Crystal record: SnHf2SiO8 (P2/m)

This crystal was derived from SnGe2SiO8 (P2/m; itself made from SnO2 by substitution) by replacing Ge by Hf.

How was it computed?
HSE06: hybrid DFT (our DFT code), gave the structure
r2SCAN: meta-GGA DFT (our DFT code), relaxed for itself
MACE-MPA-0: machine-learned potential, relaxed for itself

Computing times, on virtual CPUs of a shared AMD EPYC server
Method | k-points | One run
HSE06 (our DFT code) | 6×8×3 | 50 s on 4 CPUs
HSE06 (VASP) | 4×5×2 | not given
r2SCAN (our DFT code) | 6×8×3 | 50 s on 1 CPU
SCAN (VASP) | 6×8×3 | not given
PBE0 (VASP) | 3×5×2 | not given
MACE-MPA-0 | n/a | under 1 s on 1 CPU
One run is the wall time to compute the 12-atom cell from scratch, at fixed geometry with those k-points, plus any analysis of its bands, orbitals and charges, which differs between methods. Semilocal runs correct the energies, forces and stresses of HSE06 (VASP) for a coarse k-mesh, and a single run's time leaves them out.

A machine-learned potential finds that this structure, once disturbed, distorts and gains at least 36 meV per atom.

Where are the atoms?
The crystal is monoclinic (P2/m). Its primitive cell in POSCAR format:
SnHf2SiO8
1.0
4.6429 0 -0.0619
0 3.0987 0
-0.1255 0 9.3684
O Si Hf Sn
8 1 2 1
Direct
0.1816 0.5 0.4158
0.8045 0.5 0.1005
0.3134 0 0.1631
0.737 0 0.3677
0.1955 0.5 0.8995
0.8184 0.5 0.5842
0.263 0 0.6323
0.6866 0 0.8369
0 0 0.5
0.5065 0.5 0.2682
0.4935 0.5 0.7318
0 0 0

What is known of its stability?
At 0 K, PBEsol in our DFT code finds it unstable, with imaginary vibration at the zone centre (down to 150i cm⁻¹).

What does the calculation predict?
Property | HSE06 | r2SCAN | MACE-MPA-0
Band gap (eV) | 4.05 | 2.95 | n/a
Formation energy (eV/atom) | −2.788 | −2.948 | −2.897
Volume per atom (Å³) | 11.23 | 11.25 | 11.44
Bulk modulus (GPa) | n/a | n/a | 198
Harmonic-mean electron mass (m_e) | n/a | 0.479 | n/a
Harmonic-mean hole mass (m_e) | n/a | 1.94 | n/a

In HSE06 the gap is direct; the valence edge is mainly O p; the conduction edge is mainly Hf d and Sn s.